Relaxed structures: HfNbCSn

Films of HfNbCSn were cut with (10-10) or (11-20) faces. Each has the bulk's composition, and bare surfaces. The in-plane lattice was held at the bulk's, and all atoms relaxed.

HfNbCSn (P63mc), relaxed in PBEsol:
{"group": "P6_3mc", "cell": {"a": 3.234, "c": 14.244}, "sites": [["C", "2a", 0, 0, 0.4137], ["Hf", "2b", "1/3", "2/3", 0.0005], ["Nb", "2b", "1/3", "2/3", 0.3303], ["Sn", "2b", "1/3", "2/3", 0.6694]]}

The (10-10) surface of HfNbCSn (P63mc), 8.4 Å film, relaxed in r2SCAN:
24
Lattice="3.2607 0 0 0 14.3133 0 0 0 20.4679" pbc="T T F"
Sn 0 11.758 6.499
Hf 0 7.161 6.632
Nb 0 2.557 6.707
C 1.63 1.328 7.278
C 1.63 8.321 7.475
Hf 0 0.058 8.14
Sn 0 4.824 8.236
Nb 0 9.455 8.416
Sn 1.63 11.863 9.132
Nb 1.63 2.489 9.292
Hf 1.63 7.089 9.47
C 0 1.205 10.111
C 0 8.362 10.356
Hf 1.63 14.246 10.998
Nb 1.63 9.646 11.176
Sn 1.63 4.706 11.336
Nb 0 2.298 12.052
Sn 0 11.981 12.232
Hf 0 7.214 12.328
C 1.63 1.164 12.993
C 1.63 8.484 13.19
Hf 0 0.004 13.836
Nb 0 9.714 13.761
Sn 0 4.602 13.969

The (10-10) surface of HfNbCSn (P63mc), 8.4 Å film, relaxed in PBEsol:
24
Lattice="3.2336 0 0 0 14.2441 0 0 0 20.4679" pbc="T T F"
Sn 0 11.693 6.509
Nb 0 2.547 6.724
Hf 0 7.121 6.664
C 1.617 1.322 7.298
C 1.617 8.297 7.496
Hf 0 0.054 8.164
Sn 0 4.793 8.266
Nb 0 9.413 8.442
Sn 1.617 11.804 9.155
Nb 1.617 2.471 9.293
Hf 1.617 7.058 9.471
C 0 1.204 10.111
C 0 8.326 10.357
Hf 1.617 14.18 10.997
Nb 1.617 9.593 11.175
Sn 1.617 4.682 11.313
Nb 0 2.291 12.026
Sn 0 11.915 12.201
Hf 0 7.176 12.304
C 1.617 1.175 12.972
C 1.617 8.444 13.17
Nb 0 9.669 13.744
Hf 0 -0.001 13.804
Sn 0 4.571 13.959

The (11-20) surface of HfNbCSn (P63mc), 8.1 Å film, relaxed in r2SCAN:
40
Lattice="14.3133 0 0 0 5.6477 0 0 0 19.4674" pbc="T T F"
Sn 4.72 0.711 6.321
Sn 11.877 4.936 6.321
Hf 0.168 1.04 6.459
Hf 7.325 4.608 6.459
C 8.436 2.759 6.604
C 1.28 2.889 6.604
Nb 9.513 0.978 6.656
Nb 2.356 4.67 6.656
Sn 11.914 1.935 7.9
Sn 4.758 3.713 7.9
Hf 7.084 1.809 8.045
Hf 14.24 3.839 8.045
C 1.192 0.057 8.12
Nb 2.442 1.916 8.094
Nb 9.599 3.732 8.094
C 8.349 5.59 8.12
Sn 4.708 0.818 9.734
Nb 9.513 0.925 9.734
Hf 14.308 1.015 9.734
C 8.357 2.771 9.734
C 1.2 2.877 9.734
Hf 7.151 4.633 9.734
Nb 2.356 4.723 9.734
Sn 11.865 4.83 9.734
C 1.192 0.057 11.347
C 8.349 5.59 11.347
Hf 7.084 1.809 11.422
Nb 2.442 1.916 11.373
Nb 9.599 3.732 11.373
Hf 14.24 3.839 11.422
Sn 11.914 1.935 11.567
Sn 4.758 3.713 11.567
Nb 9.513 0.978 12.812
Nb 2.356 4.67 12.812
C 8.436 2.759 12.863
C 1.28 2.889 12.863
Hf 0.168 1.04 13.009
Hf 7.325 4.608 13.009
Sn 4.72 0.711 13.147
Sn 11.877 4.936 13.147

The (11-20) surface of HfNbCSn (P63mc), 8.1 Å film, relaxed in PBEsol:
40
Lattice="14.2441 0 0 0 5.6008 0 0 0 19.4674" pbc="T T F"
Sn 4.692 0.733 6.373
Sn 11.814 4.867 6.373
Hf 0.152 1.027 6.494
Hf 7.274 4.574 6.494
C 8.4 2.742 6.62
C 1.278 2.859 6.62
Nb 9.479 0.978 6.685
Nb 2.357 4.622 6.685
Sn 11.854 1.92 7.931
Sn 4.732 3.681 7.931
C 1.196 0.054 8.132
Hf 7.055 1.798 8.066
Nb 2.424 1.894 8.123
Nb 9.546 3.706 8.123
Hf 14.178 3.803 8.066
C 8.318 5.547 8.132
Sn 4.686 0.819 9.734
Nb 9.47 0.919 9.734
Hf 14.229 0.997 9.734
C 8.316 2.751 9.734
C 1.194 2.85 9.734
Hf 7.107 4.604 9.734
Nb 2.347 4.681 9.734
Sn 11.808 4.782 9.734
C 1.196 0.054 11.336
Nb 2.424 1.894 11.344
Nb 9.546 3.706 11.344
C 8.318 5.547 11.336
Hf 7.055 1.798 11.401
Hf 14.178 3.803 11.401
Sn 11.854 1.92 11.537
Sn 4.732 3.681 11.537
Nb 9.479 0.978 12.782
C 8.4 2.742 12.848
C 1.278 2.859 12.848
Nb 2.357 4.622 12.782
Hf 0.152 1.027 12.974
Hf 7.274 4.574 12.974
Sn 4.692 0.733 13.095
Sn 11.814 4.867 13.095
